Computed properties of Au2HgSiSe2Te2 (Fmm2)

This crystal was derived from Cu2HgSiSe2Te2 (Fmm2) by replacing Cu by Au.

We optimised the atoms and lattice with plane-wave r2SCAN in our DFT code, keeping the symmetry. We then ran the hybrid HSE06 (VASP) on the result. For comparison we relaxed it with PBEsol (our DFT code) and the machine-learned potential PET-MAD-S 1.6.

Computing times, on virtual CPUs of a shared AMD EPYC server
Method | k-points | One run
r2SCAN (our DFT code) | 7×7×7 | 3.1 min on 1 CPU
PBEsol (our DFT code) | 7×7×7 | 2.8 min on 1 CPU
r2SCAN+rVV10 (VASP) | 7×7×7 | not given
mBEEF (VASP) | 7×7×7 | not given
HSE06 (VASP) | 4×4×4 | not given
PET-MAD-S 1.6 | n/a | under 1 s on 1 CPU
One run is the wall time to compute the 8-atom cell from scratch, at fixed geometry with those k-points, plus any analysis of its bands, orbitals and charges, which differs between methods.

A machine-learned potential finds that this structure, once disturbed, distorts and gains at least 34 meV per atom. Spin-orbit coupling is left out of the properties listed below, though the crystal holds Hg and Te.

Band gap (eV): r2SCAN gives 0.00, HSE06 gives 0.21, PBEsol gives 0.00
Formation energy (eV/atom): r2SCAN gives −0.107, PBEsol gives −0.058, PET-MAD-S 1.6 gives −0.091
Volume per atom (Å³): r2SCAN gives 28.29, PBEsol gives 27.58, PET-MAD-S 1.6 gives 28.23
Highest TO phonon at Γ (cm⁻¹): r2SCAN gives 368, PBEsol gives 349, PET-MAD-S 1.6 gives 355

It has no band gap in r2SCAN.

At 0 K, r2SCAN finds a vibration that is very soft or unstable.

The crystal is orthorhombic (Fmm2). Its primitive cell in POSCAR format:
Au2HgSiSe2Te2
1.0
0 4.3913 5.8469
4.4073 0 5.8469
4.4073 4.3913 0
Si Au Se Te Hg
1 2 2 2 1
Direct
0.2774 0.2774 0.7226
0.5028 0.5028 0.9972
0.0028 0.0028 0.4972
0.6035 0.1624 0.3965
0.1624 0.6035 0.8376
0.3582 0.914 0.086
0.914 0.3582 0.6418
0.7511 0.7511 0.2489

Si has 2 Se at 2.30 and 2 Te at 2.56 Å; Hg has 2 Se at 2.91 and 2 Te at 2.79 Å.